Relaxed structures: HfTaSe4

The amount of Cl in a sheet of strained HfTaSe4 was varied, by putting it in place of one Se atom (next to 1 Hf and 2 Ta) in cells of 36, 24 and 12 atoms. In each cell the atoms relaxed at a fixed lattice.

A sheet of HfTaSe4, under -3% of biaxial strain in its plane, relaxed in PBE:
6
Lattice="3.5102 0 0 0 6.1061 0 0 0 16.2754" pbc="T T F"
Se 1.755 1.061 6.463
Se 0 4.04 6.48
Hf 0 0 8.138
Ta 1.755 3.053 8.138
Se 0 2.066 9.796
Se 1.755 5.046 9.812

Cl substituting for Se (next to 1 Hf and 2 Ta) in a sheet of HfTaSe4, under -3% of biaxial strain in its plane, 4.17% Cl, relaxed in PBE:
36
Lattice="10.5306 6.1061 0 -10.5306 6.1061 0 0 0 16.2754" pbc="T T F"
Se -6.979 4.073 6.368
Se -3.501 4.056 6.429
Se 3.501 4.056 6.429
Se 6.979 4.073 6.368
Se -5.239 7.166 6.416
Se 5.239 7.166 6.416
Se -1.774 1.105 6.485
Se 1.774 1.105 6.485
Se -1.752 7.173 6.469
Se 1.752 7.173 6.469
Se 0 10.123 6.581
Cl 0 4.015 6.807
Hf 0 0.012 8.131
Hf -6.936 6.084 8.101
Hf -3.527 6.091 8.125
Hf 3.527 6.091 8.125
Hf 6.936 6.084 8.101
Ta -5.268 9.141 8.116
Ta 5.268 9.141 8.116
Ta -2.005 9.211 8.111
Ta 2.005 9.211 8.111
Ta -2.056 2.978 8.218
Ta 2.056 2.978 8.218
Hf 0 6.259 8.184
Se 0 2.116 9.691
Se 0 8.264 9.708
Se -5.255 5.034 9.813
Se -1.756 5.033 9.775
Se 1.756 5.033 9.775
Se 5.255 5.034 9.813
Se -3.537 8.137 9.832
Se 3.537 8.137 9.832
Se -1.784 11.141 9.779
Se 1.784 11.141 9.779
Se -6.946 8.093 9.892
Se 6.946 8.093 9.892

Cl substituting for Se (next to 1 Hf and 2 Ta) in a sheet of HfTaSe4, under -3% of biaxial strain in its plane, 6.25% Cl, relaxed in PBE:
24
Lattice="7.0204 6.1061 0 -7.0204 6.1061 0 0 0 16.2754" pbc="T T F"
Se -3.544 4.03 6.425
Se 3.544 4.03 6.425
Se -5.225 7.219 6.446
Se 5.225 7.219 6.446
Se 0 10.208 6.392
Se -1.719 7.136 6.456
Se 1.719 7.136 6.456
Cl 0 4.002 6.774
Hf 0 0.075 8.102
Hf -3.476 6.053 8.106
Hf 3.476 6.053 8.106
Ta -1.654 9.216 8.107
Ta 1.654 9.216 8.107
Ta -2.041 2.954 8.208
Ta 2.041 2.954 8.208
Hf 0 6.188 8.166
Se 0 2.153 9.692
Se -1.768 5.032 9.795
Se 1.768 5.032 9.795
Se -5.297 5.059 9.779
Se 5.297 5.059 9.779
Se -3.414 8.122 9.848
Se 3.414 8.122 9.848
Se 0 8.173 9.838

Cl substituting for Se (next to 1 Hf and 2 Ta) in a sheet of HfTaSe4, under -3% of biaxial strain in its plane, 12.5% Cl, relaxed in PBE:
12
Lattice="3.5102 6.1061 0 -7.0204 0 0 0 0 16.2754" pbc="T T F"
Se -5.243 1.092 6.448
Se -1.778 1.092 6.448
Se -3.51 4.131 6.367
Cl 0 3.982 6.688
Hf 0 0.087 8.129
Hf 0 6.078 8.096
Ta -4.971 3.029 8.165
Ta -2.049 3.029 8.165
Se 0 2.126 9.683
Se -1.762 5.029 9.767
Se 1.762 5.029 9.767
Se -3.51 1.933 9.929
